BaInAlF6 (P312)

BaInAlF6 was modelled from CaInAlF6 (P312) by replacing Ca by Ba.

We optimised the atoms and lattice with plane-wave r2SCAN in VASP, keeping the symmetry. We then ran the hybrid HSE06 (VASP) on the result. For comparison we relaxed it with PBEsol (GPAW) and the machine-learned potential PET-MAD-S 1.6.

Computing times, on virtual CPUs of a shared Intel Xeon server
Method | k-points | One run
r2SCAN (VASP) | 5×5×5 | not given
PBEsol (GPAW) | 5×5×5 | 2.2 min on 2 CPUs
MS2 (VASP) | 5×5×5 | not given
rMS-RPBEl (VASP) | 5×5×5 | not given
DD-r2SCANH (VASP) | 3×3×3 | not given
HSE06 (VASP) | 3×3×3 | not given
HSE06+BSE (VASP) | 5×5×5 | not given
PET-MAD-S 1.6 | n/a | under 1 s on 1 CPU
One run is the wall time to compute the 9-atom cell from scratch, at fixed geometry with those k-points, plus any analysis of its bands, orbitals and charges, which differs between methods. One run of DD-r2SCANH (VASP) leaves out the run for its permittivity. The time of a method with +BSE in its name includes its semilocal bands and screening, but not the run whose gap it borrows.

A machine-learned potential finds that this structure, once disturbed, distorts and gains at least 71 meV per atom.

The crystal is trigonal (P312). Its primitive cell in fractional coordinates:
a, b, c = 6.096, 6.096, 5.12 Å; α, β, γ = 90°, 90°, 120°
F 0.421 0.0862 0.7981
F 0.9138 0.3348 0.7981
F 0.6652 0.579 0.7981
F 0.9138 0.579 0.2019
F 0.6652 0.0862 0.2019
F 0.421 0.3348 0.2019
Al 0.6667 0.3333 0
Ba 0 0 0
In 0.3333 0.6667 0.5

Ba has 6 F at 2.57 Å; Al has 6 F at 1.82 Å; In has 6 F at 2.79 Å.

Property | r2SCAN | HSE06 | PBEsol | PET-MAD-S 1.6
Band gap (eV) | 4.25 | 4.98 | 4.03 | n/a
Formation energy (eV/atom) | −3.436 | n/a | −3.124 | −3.434
Volume per atom (Å³) | 18.31 | n/a | 18.55 | 18.44
Harmonic-mean electron mass (m_e) | 0.966 | n/a | 0.934 | n/a
Highest TO phonon at Γ (cm⁻¹) | n/a | n/a | 541 | 545

In r2SCAN the gap is indirect; the valence edge is mainly In s and F p; the conduction edge is mainly In p and F p. rMS-RPBEl in the program VASP disagrees on the volume per atom, giving 20.82 Å³. The hybrid DD-r2SCANH in the program VASP disagrees on the band gap, giving 6.77 eV. Excitons were added by the Bethe-Salpeter equation (HSE06+BSE, in VASP), on PBEsol bands moved rigidly to the gap of HSE06. In tests, such excitons' binding energies lay up to 35% above those of published calculations. The ions are held still. In a polar crystal their screening weakens the real binding, at times severalfold if it is well under 1 eV. The equation's k-mesh and limited bands can put its refractive index 5% off, or 10% near the absorption edge. HSE06's gap is often 1 to 3 eV too narrow in a wide-gap crystal, and about 1 eV in a thin film, which puts the excitons too low by as much, and an index up to 15% too high. In HSE06+BSE, the lowest direct exciton's binding energy is 1.06 eV, the lowest bright exciton's energy is 3.98 eV and the mean refractive index at 589 nm is 1.76. The binding energy counts from the smallest direct gap, and that exciton is bright.

At 0 K, r2SCAN finds it unstable against strain.